Relaxed structures: RhNbO4

The outermost plane of O on both faces of a (001) film of RhNbO4 was replaced by S or Se. The film has 30 atoms in its cell. They relaxed, at the in-plane lattice that an earlier step gave it.

A (001) film of RhNbO4, about 13 Å thick (on the ordered crystal's own axes), relaxed in PBEsol:
30
Lattice="4.4789 0 0 0 5.6863 0 0 0 24.9556" pbc="T T F"
O 3.053 0.423 6.462
O 3.332 3.26 6.598
Nb 2.459 1.853 7.44
Rh 4.265 4.823 7.367
O 0.804 0.771 8.09
O 1.16 3.54 8.218
O 3.318 5.106 9.042
O 3.219 2.233 9.125
Rh 4.377 0.843 9.911
Nb 2.039 3.813 9.896
O 1.09 2.244 10.781
O 0.909 5.05 10.78
O 3.321 0.712 11.642
O 3.137 3.527 11.582
Nb 2.113 1.986 12.478
Rh 4.352 4.911 12.478
O 0.905 0.712 13.314
O 1.089 3.527 13.374
O 3.136 2.244 14.175
O 3.317 5.05 14.176
Rh 4.328 0.843 15.045
Nb 2.186 3.813 15.059
O 1.007 2.233 15.831
O 0.907 5.106 15.914
O 3.066 3.54 16.737
O 3.422 0.771 16.865
Nb 1.767 1.853 17.516
Rh 4.44 4.823 17.589
O 0.893 3.26 18.357
O 1.173 0.423 18.493

A (001) film of RhNbO4, about 13 Å thick (on the ordered crystal's own axes), with S for the outermost O, relaxed in PBEsol:
30
Lattice="4.4789 0 0 0 5.6863 0 0 0 25.0311" pbc="T T F"
S 3.336 0.422 5.931
S 3.461 2.907 6.067
Rh 0.126 4.637 7.036
Nb 2.367 1.577 7.86
O 0.693 0.722 8.098
O 1.408 3.373 8.196
O 2.942 5.523 9.101
O 3.393 2.448 9.239
Nb 2.149 3.96 9.921
Rh 4.375 0.925 9.971
O 1.171 2.262 10.802
O 0.798 5.021 10.762
O 3.131 3.6 11.613
O 3.337 0.771 11.695
Nb 2.113 2.041 12.516
Rh 4.352 4.956 12.516
O 0.889 0.771 13.336
O 1.095 3.6 13.419
O 3.055 2.262 14.229
O 3.427 5.021 14.269
Rh 4.33 0.925 15.06
Nb 2.077 3.96 15.11
O 0.833 2.448 15.792
O 1.284 5.523 15.93
O 2.817 3.373 16.835
O 3.532 0.722 16.933
Nb 1.859 1.577 17.171
Rh 4.1 4.637 17.995
S 0.764 2.907 18.964
S 0.89 0.422 19.101

A (001) film of RhNbO4, about 13 Å thick (on the ordered crystal's own axes), with Se for the outermost O, relaxed in PBEsol:
30
Lattice="4.4789 0 0 0 5.6863 0 0 0 25.0311" pbc="T T F"
Se 3.291 0.352 5.772
Se 3.433 2.961 5.89
Rh 0.266 4.655 7.009
Nb 2.344 1.573 7.862
O 0.671 0.756 8.1
O 1.431 3.373 8.205
O 2.929 5.532 9.085
O 3.394 2.443 9.228
Nb 2.164 3.966 9.93
Rh 4.367 0.926 9.973
O 1.175 2.258 10.801
O 0.799 5.017 10.76
O 3.137 3.588 11.615
O 3.335 0.759 11.697
Nb 2.113 2.028 12.516
Rh 4.352 4.947 12.516
O 0.891 0.759 13.334
O 1.089 3.588 13.416
O 3.051 2.258 14.23
O 3.427 5.017 14.271
Rh 4.337 0.926 15.058
Nb 2.062 3.966 15.101
O 0.832 2.443 15.803
O 1.296 5.532 15.946
O 2.795 3.373 16.826
O 3.554 0.756 16.931
Nb 1.882 1.573 17.169
Rh 3.96 4.655 18.022
Se 0.793 2.961 19.141
Se 0.935 0.352 19.259
